Relaxed structures: AgCuFe2O4

In AgCuFe2O4, every Ag atom was replaced by Li, Na or Au. Each began in the structure of AgCuFe2O4, and the atoms and the lattice relaxed within its symmetry.

AgCuFe2O4 (P-6m2), spin-polarized, relaxed in PBEsol (VASP) (doubtful):
{"group": "P-6m2", "cell": {"a": 2.803, "c": 12.057}, "sites": [["Ag", "1e", "2/3", "1/3", 0], ["Cu", "1b", 0, 0, 0.5], ["Fe", "2h", "1/3", "2/3", 0.2616], ["O", "2g", 0, 0, 0.3471], ["O", "2i", "2/3", "1/3", 0.1787]]}

AuCuFe2O4 (P-6m2), spin-polarized, unstable to distortion according to a learned potential, relaxed in PBEsol (VASP) (doubtful):
{"group": "P-6m2", "cell": {"a": 2.81, "c": 12.053}, "sites": [["Au", "1e", "2/3", "1/3", 0], ["Cu", "1b", 0, 0, 0.5], ["Fe", "2h", "1/3", "2/3", 0.2619], ["O", "2g", 0, 0, 0.3471], ["O", "2i", "2/3", "1/3", 0.1795]]}

AuCuFe2O4 (P-6m2), held on the lattice of AgCuFe2O4, spin-polarized, relaxed in r2SCAN (VASP) (doubtful: a control may not isolate what it is meant to, or may not be quite as described):
{"group": "P-6m2", "cell": {"a": 2.916, "c": 11.947}, "sites": [["Au", "1e", "2/3", "1/3", 0], ["Cu", "1b", 0, 0, 0.5], ["Fe", "2h", "1/3", "2/3", 0.2599], ["O", "2g", 0, 0, 0.3488], ["O", "2i", "2/3", "1/3", 0.1698]]}

AuCuFe2O4 (P-6m2), held on the lattice of AgCuFe2O4, spin-polarized, relaxed in PBEsol (VASP) (doubtful):
{"group": "P-6m2", "cell": {"a": 2.803, "c": 12.058}, "sites": [["Au", "1e", "2/3", "1/3", 0], ["Cu", "1b", 0, 0, 0.5], ["Fe", "2h", "1/3", "2/3", 0.2619], ["O", "2g", 0, 0, 0.3473], ["O", "2i", "2/3", "1/3", 0.1793]]}
